Relaxed structures: Zr2InN

A uniaxial stress strained Zr2InN along [0001]. Positive strain is tensile. The atoms and the rest of the lattice relaxed, so that the only stress is the imposed one.

Zr2InN (P63/mmc), relaxed in BEEF-vdW (VASP):
{"group": "P6_3/mmc", "cell": {"a": 3.304, "c": 15.024}, "sites": [["In", "2c", "1/3", "2/3", 0.25], ["N", "2a", 0, 0, 0], ["Zr", "4f", "1/3", "2/3", 0.5836]]}

Zr2InN (P63/mmc), -0.75% uniaxial strain along [0001], relaxed in r2SCAN (our DFT code):
{"group": "P6_3/mmc", "cell": {"a": 3.299, "c": 14.787}, "sites": [["In", "2c", "1/3", "2/3", 0.25], ["N", "2a", 0, 0, 0], ["Zr", "4f", "1/3", "2/3", 0.584]]}

Zr2InN (P63/mmc), -0.75% uniaxial strain along [0001], relaxed in PBEsol (our DFT code):
{"group": "P6_3/mmc", "cell": {"a": 3.27, "c": 14.684}, "sites": [["In", "2c", "1/3", "2/3", 0.25], ["N", "2a", 0, 0, 0], ["Zr", "4f", "1/3", "2/3", 0.5838]]}

Zr2InN (P63/mmc), -0.75% uniaxial strain along [0001], relaxed in BEEF-vdW (VASP):
{"group": "P6_3/mmc", "cell": {"a": 3.312, "c": 14.912}, "sites": [["In", "2c", "1/3", "2/3", 0.25], ["N", "2a", 0, 0, 0], ["Zr", "4f", "1/3", "2/3", 0.5837]]}

Zr2InN (P63/mmc), -0.75% uniaxial strain along [0001], relaxed in r2SCAN+SOC (our DFT code):
{"group": "P6_3/mmc", "cell": {"a": 3.299, "c": 14.781}, "sites": [["In", "2c", "1/3", "2/3", 0.25], ["N", "2a", 0, 0, 0], ["Zr", "4f", "1/3", "2/3", 0.5841]]}

Zr2InN (P63/mmc), -0.75% uniaxial strain along [0001], relaxed in HSE06 (our DFT code):
{"group": "P6_3/mmc", "cell": {"a": 3.287, "c": 14.762}, "sites": [["In", "2c", "1/3", "2/3", 0.25], ["N", "2a", 0, 0, 0], ["Zr", "4f", "1/3", "2/3", 0.5832]]}

Zr2InN (P63/mmc), +0.75% uniaxial strain along [0001], relaxed in r2SCAN (our DFT code):
{"group": "P6_3/mmc", "cell": {"a": 3.284, "c": 15.011}, "sites": [["In", "2c", "1/3", "2/3", 0.25], ["N", "2a", 0, 0, 0], ["Zr", "4f", "1/3", "2/3", 0.5838]]}

Zr2InN (P63/mmc), +0.75% uniaxial strain along [0001], relaxed in PBEsol (our DFT code):
{"group": "P6_3/mmc", "cell": {"a": 3.255, "c": 14.906}, "sites": [["In", "2c", "1/3", "2/3", 0.25], ["N", "2a", 0, 0, 0], ["Zr", "4f", "1/3", "2/3", 0.5836]]}

Zr2InN (P63/mmc), +0.75% uniaxial strain along [0001], relaxed in BEEF-vdW (VASP):
{"group": "P6_3/mmc", "cell": {"a": 3.297, "c": 15.137}, "sites": [["In", "2c", "1/3", "2/3", 0.25], ["N", "2a", 0, 0, 0], ["Zr", "4f", "1/3", "2/3", 0.5834]]}

Zr2InN (P63/mmc), +0.75% uniaxial strain along [0001], relaxed in r2SCAN+SOC (our DFT code):
{"group": "P6_3/mmc", "cell": {"a": 3.285, "c": 15.005}, "sites": [["In", "2c", "1/3", "2/3", 0.25], ["N", "2a", 0, 0, 0], ["Zr", "4f", "1/3", "2/3", 0.5838]]}

Zr2InN (P63/mmc), +0.75% uniaxial strain along [0001], relaxed in HSE06 (our DFT code):
{"group": "P6_3/mmc", "cell": {"a": 3.271, "c": 14.985}, "sites": [["In", "2c", "1/3", "2/3", 0.25], ["N", "2a", 0, 0, 0], ["Zr", "4f", "1/3", "2/3", 0.5831]]}

Zr2InN (P63/mmc), +1.5% uniaxial strain along [0001], relaxed in r2SCAN (our DFT code):
{"group": "P6_3/mmc", "cell": {"a": 3.278, "c": 15.123}, "sites": [["In", "2c", "1/3", "2/3", 0.25], ["N", "2a", 0, 0, 0], ["Zr", "4f", "1/3", "2/3", 0.5837]]}

Zr2InN (P63/mmc), +1.5% uniaxial strain along [0001], relaxed in PBEsol (our DFT code):
{"group": "P6_3/mmc", "cell": {"a": 3.248, "c": 15.017}, "sites": [["In", "2c", "1/3", "2/3", 0.25], ["N", "2a", 0, 0, 0], ["Zr", "4f", "1/3", "2/3", 0.5834]]}

Zr2InN (P63/mmc), +1.5% uniaxial strain along [0001], relaxed in BEEF-vdW (VASP):
{"group": "P6_3/mmc", "cell": {"a": 3.29, "c": 15.25}, "sites": [["In", "2c", "1/3", "2/3", 0.25], ["N", "2a", 0, 0, 0], ["Zr", "4f", "1/3", "2/3", 0.5833]]}

Zr2InN (P63/mmc), +1.5% uniaxial strain along [0001], relaxed in r2SCAN+SOC (our DFT code):
{"group": "P6_3/mmc", "cell": {"a": 3.278, "c": 15.116}, "sites": [["In", "2c", "1/3", "2/3", 0.25], ["N", "2a", 0, 0, 0], ["Zr", "4f", "1/3", "2/3", 0.5837]]}

Zr2InN (P63/mmc), +1.5% uniaxial strain along [0001], relaxed in HSE06 (our DFT code):
{"group": "P6_3/mmc", "cell": {"a": 3.264, "c": 15.097}, "sites": [["In", "2c", "1/3", "2/3", 0.25], ["N", "2a", 0, 0, 0], ["Zr", "4f", "1/3", "2/3", 0.583]]}

Zr2InN (P63/mmc), +1.5% uniaxial strain along [0001], other dimensions held, relaxed in r2SCAN (our DFT code):
{"group": "P6_3/mmc", "cell": {"a": 3.292, "c": 15.123}, "sites": [["In", "2c", "1/3", "2/3", 0.25], ["N", "2a", 0, 0, 0], ["Zr", "4f", "1/3", "2/3", 0.5835]]}

Zr2InN (P63/mmc), +1.5% uniaxial strain along [0001], other dimensions held, relaxed in PBEsol (our DFT code):
{"group": "P6_3/mmc", "cell": {"a": 3.262, "c": 15.017}, "sites": [["In", "2c", "1/3", "2/3", 0.25], ["N", "2a", 0, 0, 0], ["Zr", "4f", "1/3", "2/3", 0.5832]]}

Zr2InN (P63/mmc), +1.5% uniaxial strain along [0001], other dimensions held, relaxed in BEEF-vdW (VASP):
{"group": "P6_3/mmc", "cell": {"a": 3.304, "c": 15.25}, "sites": [["In", "2c", "1/3", "2/3", 0.25], ["N", "2a", 0, 0, 0], ["Zr", "4f", "1/3", "2/3", 0.5831]]}

Zr2InN (P63/mmc), +1.5% uniaxial strain along [0001], other dimensions held, relaxed in r2SCAN+SOC (our DFT code):
{"group": "P6_3/mmc", "cell": {"a": 3.292, "c": 15.116}, "sites": [["In", "2c", "1/3", "2/3", 0.25], ["N", "2a", 0, 0, 0], ["Zr", "4f", "1/3", "2/3", 0.5835]]}

Zr2InN (P63/mmc), +1.5% uniaxial strain along [0001], other dimensions held, relaxed in HSE06 (our DFT code):
{"group": "P6_3/mmc", "cell": {"a": 3.279, "c": 15.097}, "sites": [["In", "2c", "1/3", "2/3", 0.25], ["N", "2a", 0, 0, 0], ["Zr", "4f", "1/3", "2/3", 0.5828]]}
